Relaxed structures: ZrRu3N4

Hydrostatic pressure was applied to ZrRu3N4. The atoms and the lattice relaxed at each pressure.

ZrRu3N4 (Cmmm), unstable to distortion according to a learned potential, relaxed in r2SCAN (VASP):
{"group": "Cmmm", "cell": {"a": 5.719, "b": 8.752, "c": 3.288}, "sites": [["N", "4h", 0.2348, 0.5, 0.5], ["N", "4i", 0, 0.262, 0], ["Ru", "2b", 0, 0.5, 0], ["Ru", "4f", 0.25, 0.25, 0.5], ["Zr", "2a", 0, 0, 0]]}

ZrRu3N4 (Cmmm), at 3 GPa, relaxed in r2SCAN (VASP):
{"group": "Cmmm", "cell": {"a": 5.697, "b": 8.723, "c": 3.281}, "sites": [["N", "4h", 0.2346, 0.5, 0.5], ["N", "4i", 0, 0.2618, 0], ["Ru", "2b", 0, 0.5, 0], ["Ru", "4f", 0.25, 0.25, 0.5], ["Zr", "2a", 0, 0, 0]]}

ZrRu3N4 (Cmmm), at 3 GPa, relaxed in PBEsol (Quantum ESPRESSO):
{"group": "Cmmm", "cell": {"a": 5.625, "b": 8.63, "c": 3.268}, "sites": [["N", "4h", 0.2313, 0.5, 0.5], ["N", "4i", 0, 0.2621, 0], ["Ru", "2b", 0, 0.5, 0], ["Ru", "4f", 0.25, 0.25, 0.5], ["Zr", "2a", 0, 0, 0]]}

ZrRu3N4 (Cmmm), at 6 GPa, relaxed in r2SCAN (VASP):
{"group": "Cmmm", "cell": {"a": 5.675, "b": 8.695, "c": 3.273}, "sites": [["N", "4h", 0.2345, 0.5, 0.5], ["N", "4i", 0, 0.2617, 0], ["Ru", "2b", 0, 0.5, 0], ["Ru", "4f", 0.25, 0.25, 0.5], ["Zr", "2a", 0, 0, 0]]}

ZrRu3N4 (Cmmm), at 6 GPa, relaxed in PBEsol (Quantum ESPRESSO):
{"group": "Cmmm", "cell": {"a": 5.605, "b": 8.604, "c": 3.261}, "sites": [["N", "4h", 0.2313, 0.5, 0.5], ["N", "4i", 0, 0.262, 0], ["Ru", "2b", 0, 0.5, 0], ["Ru", "4f", 0.25, 0.25, 0.5], ["Zr", "2a", 0, 0, 0]]}

ZrRu3N4 (Cmmm), at 12 GPa, relaxed in r2SCAN (VASP):
{"group": "Cmmm", "cell": {"a": 5.635, "b": 8.643, "c": 3.26}, "sites": [["N", "4h", 0.2343, 0.5, 0.5], ["N", "4i", 0, 0.2614, 0], ["Ru", "2b", 0, 0.5, 0], ["Ru", "4f", 0.25, 0.25, 0.5], ["Zr", "2a", 0, 0, 0]]}

ZrRu3N4 (Cmmm), at 12 GPa, relaxed in PBEsol (Quantum ESPRESSO):
{"group": "Cmmm", "cell": {"a": 5.567, "b": 8.554, "c": 3.248}, "sites": [["N", "4h", 0.2313, 0.5, 0.5], ["N", "4i", 0, 0.2617, 0], ["Ru", "2b", 0, 0.5, 0], ["Ru", "4f", 0.25, 0.25, 0.5], ["Zr", "2a", 0, 0, 0]]}
